Relaxed structures: Zr5Zn2Sn

One point defect at a time was put into Zr5Zn2Sn: Zr-on-Zn antisite; Zr vacancy (11-fold site). The perfect cell has 32 atoms. Its lattice was held, and the atoms relaxed.

Zr5Zn2Sn (Fmmm), relaxed in PBEsol:
{"group": "Fmmm", "cell": {"a": 10.141, "b": 10.141, "c": 12.577}, "sites": [["Sn", "8f", 0.25, 0.25, 0.25], ["Zn", "8g", 0.1309, 0, 0], ["Zn", "8h", 0, 0.1316, 0.5], ["Zr", "8e", 0.25, 0.25, 0], ["Zr", "16m", 0, 0.1572, 0.1525], ["Zr", "16n", 0.1582, 0, 0.3484]]}

A neutral Zr-on-Zn antisite in Zr5Zn2Sn (Fmmm), 32-atom cell, relaxed in PBEsol:
{"group": "Cmm2", "cell": {"a": 10.141, "b": 12.577, "c": 10.141}, "sites": [["Sn", "4c", 0.25, 0.25, 0.5026], ["Sn", "4c", 0.25, 0.25, 0.9987], ["Zn", "2a", 0, 0, 0.6139], ["Zn", "2a", 0, 0, 0.8894], ["Zn", "2b", 0, 0.5, 0.3857], ["Zn", "4d", 0.1231, 0.5, 0.753], ["Zn", "4d", 0.1287, 0, 0.2501], ["Zr", "2b", 0, 0.5, 0.1031], ["Zr", "4d", 0.247, 0.5, 0.5008], ["Zr", "4d", 0.249, 0.5, 0.9987], ["Zr", "4e", 0, 0.1529, 0.4048], ["Zr", "4e", 0, 0.1586, 0.1], ["Zr", "4e", 0, 0.3336, 0.8894], ["Zr", "4e", 0, 0.3407, 0.5986], ["Zr", "8f", 0.1634, 0.3487, 0.2527], ["Zr", "8f", 0.1684, 0.1436, 0.7509]]}

A neutral Zr vacancy (11-fold site) in Zr5Zn2Sn (Fmmm), 32-atom cell, relaxed in PBEsol:
31
Lattice="-3.5854 3.5854 6.2886 3.5854 -3.5854 6.2886 7.1708 7.1708 0" pbc="T T T"
Zr 0.032 -0.008 0.049
Zr 2.552 1.002 1.866
Zr 4.916 5.948 1.853
Sn 3.6 3.558 3.084
Sn 0.061 -0.023 3.199
Zr 2.402 5.987 4.138
Zr 4.612 8.198 4.231
Zr 4.672 1.086 4.356
Zr 6.068 4.68 4.439
Zr 2.477 -1.109 4.478
Zr 1.331 2.341 4.461
Zn -0.963 2.623 6.079
Zn 1.006 4.592 6.14
Zn 4.442 6.224 6.166
Zn 2.639 8.027 6.166
Zr -0.008 0.032 6.338
Zr 7.096 0.036 6.284
Zr 3.621 3.51 6.284
Zn 8.166 4.58 6.398
Zn 4.491 -0.882 6.46
Zn 2.703 0.906 6.46
Zn 6.234 2.649 6.481
Zr 5.948 4.916 8.142
Zr 1.002 2.552 8.155
Zr 2.435 6.02 8.162
Zr 4.684 8.269 8.181
Zr 2.489 -1.097 8.359
Sn 3.558 3.6 9.372
Sn -0.023 0.061 9.487
Zr 2.341 1.331 10.75
Zr 4.68 6.068 10.727
